Relaxed structures: ZrTaV2Ge2

In ZrTaV2Ge2, one Zr atom in 4 was replaced by Ti or Hf. All runs used one cell of 24 atoms, in which the atoms and the lattice relaxed.

ZrTaV2Ge2 (P4mm), relaxed in HSE06:
{"group": "P4mm", "cell": {"a": 3.628, "c": 7.201}, "sites": [["Ge", "1a", 0, 0, 0.3814], ["Ge", "1b", 0.5, 0.5, 0.8837], ["Ta", "1b", 0.5, 0.5, 0.2724], ["V", "2c", 0, 0.5, 0.6316], ["Zr", "1a", 0, 0, 0.0019]]}

Ti substituting for Zr in ZrTaV2Ge2 (P4mm), 1 in 4, relaxed in r2SCAN:
{"group": "I4mm", "cell": {"a": 7.251, "c": 14.349}, "sites": [["Ge", "2a", 0, 0, 0.3108], ["Ge", "2a", 0, 0, 0.8129], ["Ge", "4b", 0, 0.5, 0.3095], ["Ge", "8c", 0.2452, 0.2452, 0.0562], ["Ta", "8c", 0.2493, 0.2493, 0.8636], ["Ti", "2a", 0, 0, 0.9998], ["V", "8d", 0, 0.2487, 0.1843], ["V", "8d", 0, 0.2493, 0.6839], ["Zr", "2a", 0, 0, 0.5015], ["Zr", "4b", 0, 0.5, 0.4995]]}

Ti substituting for Zr in ZrTaV2Ge2 (P4mm), 1 in 4, relaxed in PBEsol:
{"group": "I4mm", "cell": {"a": 7.201, "c": 14.259}, "sites": [["Ge", "2a", 0, 0, 0.311], ["Ge", "2a", 0, 0, 0.8131], ["Ge", "4b", 0, 0.5, 0.3096], ["Ge", "8c", 0.2451, 0.2451, 0.0559], ["Ta", "8c", 0.2494, 0.2494, 0.8636], ["Ti", "2a", 0, 0, 0.0003], ["V", "8d", 0, 0.2488, 0.1842], ["V", "8d", 0, 0.2492, 0.6837], ["Zr", "2a", 0, 0, 0.5018], ["Zr", "4b", 0, 0.5, 0.4997]]}

Ti substituting for Zr in ZrTaV2Ge2 (P4mm), 1 in 4, relaxed in HSE06:
{"group": "I4mm", "cell": {"a": 7.222, "c": 14.335}, "sites": [["Ge", "2a", 0, 0, 0.3105], ["Ge", "2a", 0, 0, 0.8118], ["Ge", "4b", 0, 0.5, 0.3091], ["Ge", "8c", 0.2451, 0.2451, 0.0568], ["Ta", "8c", 0.249, 0.249, 0.8647], ["Ti", "2a", 0, 0, 0.9985], ["V", "8d", 0, 0.2486, 0.1842], ["V", "8d", 0, 0.2494, 0.6837], ["Zr", "2a", 0, 0, 0.5008], ["Zr", "4b", 0, 0.5, 0.4988]]}

Hf substituting for Zr in ZrTaV2Ge2 (P4mm), 1 in 4, relaxed in r2SCAN:
{"group": "I4mm", "cell": {"a": 7.279, "c": 14.397}, "sites": [["Ge", "2a", 0, 0, 0.3102], ["Ge", "2a", 0, 0, 0.8101], ["Ge", "4b", 0, 0.5, 0.3096], ["Ge", "8c", 0.2494, 0.2494, 0.0574], ["Hf", "2a", 0, 0, 0.9997], ["Ta", "8c", 0.2495, 0.2495, 0.8632], ["V", "8d", 0, 0.2493, 0.1842], ["V", "8d", 0, 0.25, 0.6842], ["Zr", "2a", 0, 0, 0.5002], ["Zr", "4b", 0, 0.5, 0.4997]]}

Hf substituting for Zr in ZrTaV2Ge2 (P4mm), 1 in 4, relaxed in PBEsol:
{"group": "I4mm", "cell": {"a": 7.229, "c": 14.305}, "sites": [["Ge", "2a", 0, 0, 0.3104], ["Ge", "2a", 0, 0, 0.81], ["Ge", "4b", 0, 0.5, 0.3097], ["Ge", "8c", 0.2495, 0.2495, 0.0571], ["Hf", "2a", 0, 0, 0.9999], ["Ta", "8c", 0.2495, 0.2495, 0.8632], ["V", "8d", 0, 0.2493, 0.1841], ["V", "8d", 0, 0.25, 0.6841], ["Zr", "2a", 0, 0, 0.5006], ["Zr", "4b", 0, 0.5, 0]]}

Hf substituting for Zr in ZrTaV2Ge2 (P4mm), 1 in 4, relaxed in HSE06:
{"group": "I4mm", "cell": {"a": 7.251, "c": 14.388}, "sites": [["Ge", "2a", 0, 0, 0.3096], ["Ge", "2a", 0, 0, 0.8094], ["Ge", "4b", 0, 0.5, 0.3091], ["Ge", "8c", 0.2497, 0.2497, 0.0581], ["Hf", "2a", 0, 0, 0.999], ["Ta", "8c", 0.2497, 0.2497, 0.864], ["V", "8d", 0, 0.2495, 0.1841], ["V", "8d", 0, 0.2499, 0.6841], ["Zr", "2a", 0, 0, 0.4993], ["Zr", "4b", 0, 0.5, 0.4989]]}
